Relaxed structures: FeCo2Ge2

In FeCo2Ge2, one Co atom in 12 (11-fold site) was replaced by Zn, Rh or Au. All runs used one cell of 30 atoms, in which the atoms and the lattice relaxed.

FeCo2Ge2 (Pmma), spin-polarized, relaxed in r2SCAN:
{"group": "Pmma", "cell": {"a": 4.974, "b": 3.794, "c": 6.716}, "sites": [["Co", "2d", 0, 0.5, 0.5], ["Co", "2f", 0.25, 0.5, 0.1646], ["Fe", "2a", 0, 0, 0], ["Ge", "2e", 0.25, 0, 0.3836], ["Ge", "2f", 0.25, 0.5, 0.8041]]}

Zn substituting for Co (11-fold site) in FeCo2Ge2 (Pmma), 1 in 12, spin-polarized, relaxed in r2SCAN:
30
Lattice="-5.0047 -3.8043 0 0 0 -6.7507 4.9992 -7.6015 0" pbc="T T T"
Fe -2.476 -7.604 -6.727
Fe -0.033 -7.605 -6.727
Co -1.192 -5.657 -5.606
Co 3.688 -5.748 -5.606
Zn -1.252 -1.902 -5.624
Ge 1.114 -9.519 -5.459
Ge -3.623 -5.69 -5.459
Ge 1.248 -5.702 -5.406
Ge -1.254 -7.604 -4.189
Ge 3.731 -7.542 -4.06
Ge -1.235 -3.863 -4.06
Co -2.525 -1.918 -3.472
Co 0.021 -1.885 -3.472
Co -0.013 -9.467 -3.337
Co 0.006 -5.751 -3.332
Co -2.495 -5.742 -3.337
Co 2.49 -5.654 -3.332
Ge 1.282 -7.602 -2.576
Ge -3.754 -3.804 -2.605
Ge 1.214 -3.803 -2.576
Ge -1.252 -1.902 -1.4
Ge -1.243 -9.476 -1.29
Ge -1.266 -5.733 -1.29
Co 1.312 -9.491 -1.136
Co 1.248 -5.702 -1.1
Co 1.184 -1.914 -1.136
Fe -4.987 -3.798 -0.054
Fe -2.521 -3.809 -0.054
Fe 2.465 -7.591 -0.044
Fe 0.031 -3.814 -0.044

Zn substituting for Co (11-fold site) in FeCo2Ge2 (Pmma), 1 in 12, spin-polarized, relaxed in PBEsol (doubtful: it relaxed to a cell whose proportions differ from the given one's by over 8%):
30
Lattice="-4.9448 -3.768 0 0 0 -6.6841 4.9471 -7.539 0" pbc="T T T"
Fe -2.463 -7.544 -6.67
Fe -0.006 -7.531 -6.67
Zn -1.236 -1.884 -5.579
Co 3.676 -5.694 -5.545
Co -1.201 -5.613 -5.545
Ge 1.115 -9.44 -5.423
Ge 1.238 -5.654 -5.387
Ge -3.584 -5.635 -5.423
Ge -1.235 -7.538 -4.191
Ge 3.696 -7.486 -4.048
Ge -1.221 -3.821 -4.048
Co 2.449 -9.435 -3.428
Co 0.026 -1.873 -3.428
Co -0.006 -9.384 -3.303
Co -2.463 -5.691 -3.303
Co 0.01 -5.703 -3.31
Co 2.465 -5.605 -3.31
Ge 1.267 -7.539 -2.512
Ge -3.708 -3.768 -2.54
Ge 1.208 -3.769 -2.512
Ge -1.236 -1.884 -1.373
Ge -1.228 -9.395 -1.259
Ge -1.242 -5.68 -1.259
Co 1.279 -9.42 -1.121
Co 1.238 -5.654 -1.107
Co 1.196 -1.888 -1.121
Fe 4.944 -7.537 -0.052
Fe -2.469 -3.77 -0.052
Fe 2.453 -7.53 -0.029
Fe 0.022 -3.778 -0.029

Rh substituting for Co (11-fold site) in FeCo2Ge2 (Pmma), 1 in 12, spin-polarized, relaxed in r2SCAN:
30
Lattice="-4.9912 -3.8096 0 0 0 -6.7703 4.9912 -7.6193 0" pbc="T T T"
Fe -2.475 -7.616 -6.75
Fe -0.02 -7.623 -6.75
Rh -1.248 -1.905 -5.69
Co -1.2 -5.698 -5.632
Co 3.696 -5.731 -5.632
Ge 1.189 -9.518 -5.442
Ge -3.685 -5.721 -5.442
Ge 1.248 -5.714 -5.428
Ge -1.248 -7.619 -4.178
Ge 3.737 -7.591 -4.109
Ge -1.241 -3.838 -4.109
Co 0 -9.511 -3.363
Co 2.486 -9.526 -3.389
Co -2.496 -5.727 -3.363
Co 0.002 -5.733 -3.368
Co 2.493 -5.696 -3.368
Co 0.01 -1.902 -3.389
Ge 1.26 -7.615 -2.6
Ge -3.743 -3.81 -2.6
Ge 1.235 -3.814 -2.6
Ge -1.248 -1.905 -1.392
Ge -1.243 -9.473 -1.315
Ge -1.252 -5.765 -1.315
Co 1.323 -9.507 -1.107
Co 1.248 -5.714 -1.123
Co 1.173 -1.922 -1.107
Fe 0.031 -11.364 -0.059
Fe 2.464 -7.554 -0.051
Fe -2.527 -3.875 -0.059
Fe 0.032 -3.875 -0.051

Rh substituting for Co (11-fold site) in FeCo2Ge2 (Pmma), 1 in 12, spin-polarized, relaxed in PBEsol (doubtful: it relaxed to a cell whose proportions differ from the given one's by over 8%):
30
Lattice="-4.9312 -3.772 0 0 0 -6.7184 4.9357 -7.5499 0" pbc="T T T"
Fe 0 -7.544 -6.705
Fe 2.471 -3.779 -6.705
Co 3.684 -5.678 -5.576
Co -1.213 -5.645 -5.576
Rh -1.232 -1.886 -5.609
Ge 1.183 -9.431 -5.434
Ge -3.644 -5.664 -5.434
Ge 1.235 -5.661 -5.423
Ge -1.23 -7.547 -4.194
Ge 3.696 -7.513 -4.097
Ge -1.226 -3.81 -4.097
Co 0.006 -9.414 -3.346
Co 2.457 -9.443 -3.349
Co -2.466 -5.681 -3.346
Co 0.007 -5.688 -3.348
Co 2.464 -5.635 -3.348
Co 0.014 -1.88 -3.349
Ge 1.251 -7.544 -2.534
Ge -3.698 -3.772 -2.531
Ge 1.22 -3.779 -2.534
Ge -1.227 -9.393 -1.281
Ge -1.233 -5.702 -1.281
Ge -1.232 -1.886 -1.346
Co 1.248 -9.423 -1.13
Co 1.235 -5.661 -1.132
Co 1.223 -1.9 -1.13
Fe 0.023 -11.275 -0.058
Fe 2.439 -7.499 -0.052
Fe -2.483 -3.82 -0.058
Fe 0.032 -3.824 -0.052

Au substituting for Co (11-fold site) in FeCo2Ge2 (Pmma), 1 in 12, spin-polarized, relaxed in r2SCAN:
30
Lattice="-5.0275 -3.807 0 0 0 -6.8241 5.0294 -7.6165 0" pbc="T T T"
Fe -2.47 -7.609 -6.796
Fe -0.041 -7.622 -6.796
Co 3.65 -5.774 -5.674
Co -1.134 -5.649 -5.674
Au -1.257 -1.904 -5.671
Ge 1.093 -9.534 -5.524
Ge -3.604 -5.696 -5.524
Ge 1.258 -5.712 -5.44
Ge -1.256 -7.615 -4.249
Ge 3.743 -7.551 -4.031
Ge -1.227 -3.873 -4.031
Co -0.004 -9.48 -3.422
Co 2.484 -9.543 -3.409
Co -2.508 -5.751 -3.422
Co 0.008 -5.76 -3.355
Co 2.508 -5.664 -3.355
Co 0.032 -1.881 -3.409
Ge 1.274 -7.611 -2.616
Ge -3.77 -3.807 -2.632
Ge 1.242 -3.813 -2.616
Ge -1.257 -1.904 -1.417
Ge -1.235 -9.456 -1.32
Ge -1.277 -5.775 -1.32
Co 1.25 -9.496 -1.167
Co 1.266 -1.928 -1.167
Co 1.258 -5.712 -1.087
Fe 0.045 -11.388 -0.109
Fe 2.457 -7.583 -0.098
Fe -2.556 -3.843 -0.109
Fe 0.059 -3.841 -0.098

Au substituting for Co (11-fold site) in FeCo2Ge2 (Pmma), 1 in 12, spin-polarized, relaxed in PBEsol (doubtful: it relaxed to a cell whose proportions differ from the given one's by over 8%):
30
Lattice="-4.9694 -3.7679 0 0 0 -6.7587 4.9765 -7.5452 0" pbc="T T T"
Fe -2.468 -7.546 -6.733
Fe -0.009 -7.536 -6.733
Co 3.675 -5.717 -5.601
Co -1.182 -5.598 -5.601
Au -1.242 -1.885 -5.63
Ge 1.095 -9.439 -5.475
Ge 1.247 -5.657 -5.451
Ge -3.571 -5.643 -5.475
Ge -1.238 -7.541 -4.254
Ge 3.714 -7.48 -4.014
Ge -1.221 -3.835 -4.014
Co -0.003 -9.379 -3.357
Co 2.455 -9.446 -3.379
Co -2.473 -5.704 -3.357
Co 0.017 -5.716 -3.356
Co 2.476 -5.599 -3.356
Co 0.038 -1.868 -3.379
Ge -3.726 -3.769 -2.561
Ge 1.269 -7.538 -2.548
Ge 1.224 -3.777 -2.548
Ge -1.242 -1.885 -1.396
Ge -1.242 -9.364 -1.281
Ge -1.235 -5.719 -1.281
Co 1.245 -9.412 -1.138
Co 1.247 -5.657 -1.138
Co 1.248 -1.902 -1.138
Fe 0.029 -11.262 -0.119
Fe 2.434 -7.491 -0.094
Fe -2.506 -3.821 -0.119
Fe 0.059 -3.823 -0.094
